Relaxed structures: In3GaAs4

In In3GaAs4, every As atom was replaced by P or Sb. Each began in the structure of In3GaAs4, and the atoms and the lattice relaxed within its symmetry.

In3GaAs4 (Pmm2), relaxed in PBEsol (VASP):
{"group": "Pmm2", "cell": {"a": 4.226, "b": 8.48, "c": 5.982}, "sites": [["As", "1c", 0.5, 0, 0.5282], ["As", "1d", 0.5, 0.5, 0.4897], ["As", "2g", 0, 0.2379, 0.9895], ["Ga", "1a", 0, 0, 0.7529], ["In", "1b", 0, 0.5, 0.7489], ["In", "2h", 0.5, 0.2409, 0.2506]]}

In3GaAs4 (Pmm2), relaxed in RPBE (GPAW):
{"group": "Pmm2", "cell": {"a": 4.336, "b": 8.69, "c": 6.133}, "sites": [["As", "1c", 0.5, 0, 0.5255], ["As", "1d", 0.5, 0.5, 0.4908], ["As", "2g", 0, 0.239, 0.9907], ["Ga", "1a", 0, 0, 0.7534], ["In", "1b", 0, 0.5, 0.7481], ["In", "2h", 0.5, 0.2417, 0.2504]]}

In3GaAs4 (Pmm2), relaxed in r2SCAN+rVV10 (VASP):
{"group": "Pmm2", "cell": {"a": 4.224, "b": 8.464, "c": 5.971}, "sites": [["As", "1c", 0.5, 0, 0.5287], ["As", "1d", 0.5, 0.5, 0.4899], ["As", "2g", 0, 0.2376, 0.9896], ["Ga", "1a", 0, 0, 0.7527], ["In", "1b", 0, 0.5, 0.7488], ["In", "2h", 0.5, 0.2408, 0.2504]]}

In3GaP4 (Pmm2), relaxed in PBEsol (VASP):
{"group": "Pmm2", "cell": {"a": 4.073, "b": 8.164, "c": 5.767}, "sites": [["Ga", "1a", 0, 0, 0.7527], ["In", "1b", 0, 0.5, 0.7491], ["In", "2h", 0.5, 0.2406, 0.2503], ["P", "1c", 0.5, 0, 0.5297], ["P", "1d", 0.5, 0.5, 0.4898], ["P", "2g", 0, 0.237, 0.989]]}

In3GaSb4 (Pmm2), relaxed in RPBE (GPAW):
{"group": "Pmm2", "cell": {"a": 4.658, "b": 9.332, "c": 6.577}, "sites": [["Ga", "1a", 0, 0, 0.7526], ["In", "1b", 0, 0.5, 0.7486], ["In", "2h", 0.5, 0.2423, 0.2504], ["Sb", "1c", 0.5, 0, 0.5234], ["Sb", "1d", 0.5, 0.5, 0.4915], ["Sb", "2g", 0, 0.2397, 0.9916]]}

In3GaSb4 (Pmm2), relaxed in r2SCAN+rVV10 (VASP):
{"group": "Pmm2", "cell": {"a": 4.543, "b": 9.09, "c": 6.416}, "sites": [["Ga", "1a", 0, 0, 0.7519], ["In", "1b", 0, 0.5, 0.749], ["In", "2h", 0.5, 0.2416, 0.2502], ["Sb", "1c", 0.5, 0, 0.5255], ["Sb", "1d", 0.5, 0.5, 0.4909], ["Sb", "2g", 0, 0.2389, 0.9911]]}

In3GaSb4 (Pmm2), relaxed in PBE (CP2K):
{"group": "Pmm2", "cell": {"a": 4.642, "b": 9.283, "c": 6.544}, "sites": [["Ga", "1a", 0, 0, 0.7473], ["In", "1b", 0, 0.5, 0.752], ["In", "2h", 0.5, 0.2431, 0.2504], ["Sb", "1c", 0.5, 0, 0.5221], ["Sb", "1d", 0.5, 0.5, 0.4942], ["Sb", "2g", 0, 0.2383, 0.9918]]}

In3GaP4 (Pmm2), held on the lattice of In3GaAs4, relaxed in PBEsol (VASP):
{"group": "Pmm2", "cell": {"a": 4.226, "b": 8.48, "c": 5.982}, "sites": [["Ga", "1a", 0, 0, 0.7551], ["In", "1b", 0, 0.5, 0.7467], ["In", "2h", 0.5, 0.2412, 0.2503], ["P", "1c", 0.5, 0, 0.5274], ["P", "1d", 0.5, 0.5, 0.4904], ["P", "2g", 0, 0.2376, 0.9899]]}
